Relaxed structures: Zr3O

In Zr3O, every O atom was replaced by C, N or S. Each began in the structure of Zr3O, and the atoms and the lattice relaxed within its symmetry.

Zr3O (R-3c), relaxed in PBEsol:
{"group": "R-3c", "cell": {"a": 5.592, "c": 15.446}, "sites": [["O", "6b", 0, 0, 0], ["Zr", "18e", 0, 0.3411, 0.25]]}

Zr3S (R-3c), relaxed in PBEsol:
{"group": "R-3c", "cell": {"a": 5.843, "c": 17.108}, "sites": [["S", "6b", 0, 0, 0], ["Zr", "18e", 0, 0.3183, 0.25]]}

Zr3C (R-3c), held on the lattice of Zr3O, relaxed in PBEsol:
{"group": "R-3c", "cell": {"a": 5.592, "c": 15.446}, "sites": [["C", "6b", 0, 0, 0], ["Zr", "18e", 0, 0.339, 0.75]]}
